Relaxed structures: ZrPdSi

The amount of Cu in ZrPdSi was varied, by putting it in place of one Pd atom in cells of 24 and 12 atoms. In each cell the atoms and the lattice relaxed.

ZrPdSi (Pnma), relaxed in r2SCAN+rVV10 (our DFT code):
{"group": "Pnma", "cell": {"a": 6.616, "b": 3.89, "c": 7.594}, "sites": [["Pd", "4c", 0.1428, 0.25, 0.4384], ["Si", "4c", 0.2388, 0.75, 0.6226], ["Zr", "4c", 0.026, 0.25, 0.8193]]}

Cu substituting for Pd in ZrPdSi (Pnma), 12.5% Cu, relaxed in r2SCAN (our DFT code):
24
Lattice="-6.6193 3.8989 -0.0067 6.6193 3.8989 0.0067 -0.0078 3.8989 -7.5877" pbc="T T T"
Cu -2.346 8.773 -7.135
Pd 4.254 8.773 -7.115
Si 1.749 4.874 -6.658
Si 1.718 8.773 -6.661
Zr -0.176 6.816 -6.208
Zr -0.176 10.729 -6.208
Zr -3.484 6.835 -5.182
Zr 3.135 6.811 -5.176
Si -1.579 8.773 -4.761
Si -1.587 4.874 -4.72
Pd 0.938 4.874 -4.253
Pd 0.947 8.773 -4.255
Pd -0.956 2.92 -3.321
Pd -0.956 6.827 -3.321
Si 1.577 2.927 -2.867
Si 1.577 6.82 -2.867
Zr -3.142 4.874 -2.434
Zr 3.488 4.874 -2.421
Zr 0.175 0.975 -1.37
Zr 0.146 4.874 -1.367
Si -1.75 2.943 -0.908
Si -1.75 6.804 -0.908
Pd -4.256 2.931 -0.472
Pd 2.364 2.917 -0.465

Cu substituting for Pd in ZrPdSi (Pnma), 12.5% Cu, relaxed in PBEsol (our DFT code):
24
Lattice="-6.5627 3.8727 -0.0063 6.5627 3.8727 0.0063 -0.0073 3.8727 -7.5426" pbc="T T T"
Cu -2.324 8.714 -7.093
Pd 4.216 8.714 -7.076
Si 1.737 4.841 -6.614
Si 1.706 8.714 -6.615
Zr -0.177 6.77 -6.177
Zr -0.177 10.657 -6.177
Zr -3.457 6.79 -5.146
Zr 3.106 6.765 -5.14
Si -1.571 4.841 -4.697
Si -1.562 8.714 -4.734
Pd 0.931 4.841 -4.225
Pd 0.939 8.714 -4.227
Pd -0.947 2.901 -3.306
Pd -0.947 6.78 -3.306
Si 1.561 2.908 -2.845
Si 1.561 6.774 -2.845
Zr -3.113 4.841 -2.424
Zr 3.461 4.841 -2.412
Zr 0.175 0.968 -1.356
Zr 0.148 4.841 -1.354
Si -1.737 2.923 -0.909
Si -1.737 6.759 -0.909
Pd -4.221 2.91 -0.465
Pd 2.342 2.899 -0.458

Cu substituting for Pd in ZrPdSi (Pnma), 12.5% Cu, relaxed in BEEF-vdW (VASP):
24
Lattice="-6.6499 3.9106 -0.0058 6.6499 3.9106 0.0058 -0.0067 3.9106 -7.6644" pbc="T T T"
Cu -2.353 8.799 -7.207
Pd 4.28 8.799 -7.19
Si 1.742 4.888 -6.713
Si 1.716 8.799 -6.718
Zr -0.189 6.839 -6.278
Zr -0.189 10.759 -6.278
Zr 3.138 6.832 -5.222
Zr -3.512 6.855 -5.227
Si -1.606 4.888 -4.78
Si -1.599 8.799 -4.82
Pd 0.949 4.888 -4.294
Pd 0.96 8.799 -4.298
Pd -0.966 2.928 -3.357
Pd -0.966 6.848 -3.357
Si 1.596 2.936 -2.884
Si 1.596 6.841 -2.884
Zr -3.143 4.888 -2.466
Zr 3.515 4.888 -2.451
Zr 0.188 0.978 -1.378
Zr 0.161 4.888 -1.375
Si -1.745 2.952 -0.928
Si -1.745 6.825 -0.928
Pd -4.279 2.942 -0.473
Pd 2.371 2.924 -0.467

Cu substituting for Pd in ZrPdSi (Pnma), 12.5% Cu, relaxed in r2SCAN+rVV10 (our DFT code):
24
Lattice="-6.6009 3.8885 -0.0068 6.6009 3.8885 0.0068 -0.0079 3.8885 -7.5694" pbc="T T T"
Cu -2.341 8.749 -7.118
Pd 4.241 8.749 -7.098
Si 1.745 4.861 -6.642
Si 1.713 8.749 -6.643
Zr -0.176 6.798 -6.194
Zr -0.176 10.701 -6.194
Zr -3.475 6.817 -5.169
Zr 3.126 6.793 -5.162
Si -1.574 8.749 -4.752
Si -1.582 4.861 -4.709
Pd 0.935 4.861 -4.243
Pd 0.944 8.749 -4.245
Pd -0.953 2.912 -3.313
Pd -0.953 6.809 -3.313
Si 1.571 2.92 -2.859
Si 1.571 6.801 -2.859
Zr -3.133 4.861 -2.429
Zr 3.479 4.861 -2.417
Zr 0.174 0.972 -1.366
Zr 0.146 4.861 -1.362
Si -1.746 2.936 -0.906
Si -1.746 6.785 -0.906
Pd -4.244 2.923 -0.47
Pd 2.357 2.91 -0.464

Cu substituting for Pd in ZrPdSi (Pnma), 12.5% Cu, relaxed in HSE06 (our DFT code):
24
Lattice="-6.612 3.8891 0.0003 6.612 3.8891 -0.0003 0.0003 3.8891 -7.5713" pbc="T T T"
Cu -2.341 8.75 -7.126
Pd 4.259 8.75 -7.102
Si 1.741 4.861 -6.634
Si 1.709 8.75 -6.646
Zr -0.169 6.797 -6.187
Zr -0.169 10.704 -6.187
Zr -3.479 6.814 -5.169
Zr 3.133 6.798 -5.169
Si -1.589 4.861 -4.707
Si -1.584 8.75 -4.747
Pd 0.935 4.861 -4.237
Pd 0.944 8.75 -4.243
Pd -0.946 2.91 -3.319
Pd -0.946 6.813 -3.319
Si 1.59 2.919 -2.86
Si 1.59 6.804 -2.86
Zr -3.133 4.861 -2.425
Zr 3.482 4.861 -2.416
Zr 0.182 0.972 -1.372
Zr 0.147 4.861 -1.375
Si -1.734 2.927 -0.917
Si -1.734 6.796 -0.917
Pd -4.248 2.922 -0.461
Pd 2.364 2.912 -0.461

Cu substituting for Pd in ZrPdSi (Pnma), 25% Cu, relaxed in r2SCAN (our DFT code):
12
Lattice="0 -3.9029 0 -6.6051 0 -0.0203 -0.0236 0 -7.5498" pbc="T T T"
Cu -2.343 -2.927 -7.097
Si -4.873 -2.927 -6.653
Zr -0.184 -0.976 -6.166
Zr -3.477 -0.976 -5.185
Si -1.587 -2.927 -4.73
Pd -5.665 -2.927 -4.249
Pd -0.97 -0.976 -3.298
Si -5.037 -0.976 -2.881
Zr -3.136 -2.927 -2.424
Zr -6.464 -2.927 -1.384
Si -1.774 -0.976 -0.87
Pd -4.262 -0.976 -0.485

Cu substituting for Pd in ZrPdSi (Pnma), 25% Cu, relaxed in PBEsol (our DFT code):
12
Lattice="0 -3.8745 0 -6.5503 0 -0.0197 -0.0229 0 -7.5086" pbc="T T T"
Cu -2.326 -2.906 -7.06
Si -4.832 -2.906 -6.608
Zr -0.186 -0.969 -6.142
Zr -3.452 -0.969 -5.148
Si -1.57 -2.906 -4.707
Pd -5.616 -2.906 -4.224
Pd -0.959 -0.969 -3.287
Si -4.997 -0.969 -2.857
Zr -3.106 -2.906 -2.416
Zr -6.407 -2.906 -1.368
Si -1.761 -0.969 -0.878
Pd -4.228 -0.969 -0.475

Cu substituting for Pd in ZrPdSi (Pnma), 25% Cu, relaxed in BEEF-vdW (VASP):
12
Lattice="0 -3.9152 0 -6.6331 0 -0.0176 -0.0204 0 -7.6289" pbc="T T T"
Cu -2.353 -2.936 -7.173
Si -4.908 -2.936 -6.706
Zr -0.197 -0.979 -6.24
Zr -3.505 -0.979 -5.228
Si -1.605 -2.936 -4.792
Pd -5.68 -2.936 -4.29
Pd -0.976 -0.979 -3.337
Si -5.044 -0.979 -2.894
Zr -3.135 -2.936 -2.455
Zr -6.475 -2.936 -1.389
Si -1.765 -0.979 -0.896
Pd -4.278 -0.979 -0.48

Cu substituting for Pd in ZrPdSi (Pnma), 25% Cu, relaxed in r2SCAN+rVV10 (our DFT code):
12
Lattice="0 -3.8922 0 -6.5885 0 -0.0209 -0.0243 0 -7.5319" pbc="T T T"
Cu -2.339 -2.919 -7.08
Si -4.86 -2.919 -6.637
Zr -0.184 -0.973 -6.153
Zr -3.469 -0.973 -5.172
Si -1.583 -2.919 -4.72
Pd -5.652 -2.919 -4.239
Pd -0.967 -0.973 -3.29
Si -5.025 -0.973 -2.874
Zr -3.127 -2.919 -2.42
Zr -6.448 -2.919 -1.379
Si -1.771 -0.973 -0.868
Pd -4.252 -0.973 -0.484

Cu substituting for Pd in ZrPdSi (Pnma), 25% Cu, relaxed in HSE06 (our DFT code):
12
Lattice="0 -3.8958 0 -6.5972 0 -0.0127 -0.015 0 -7.5426" pbc="T T T"
Cu -2.334 -2.922 -7.093
Si -4.88 -2.922 -6.635
Zr -0.181 -0.974 -6.155
Zr -3.477 -0.974 -5.171
Si -1.592 -2.922 -4.72
Pd -5.655 -2.922 -4.236
Pd -0.958 -0.974 -3.306
Si -5.015 -0.974 -2.865
Zr -3.13 -2.922 -2.416
Zr -6.445 -2.922 -1.385
Si -1.756 -0.974 -0.888
Pd -4.25 -0.974 -0.463
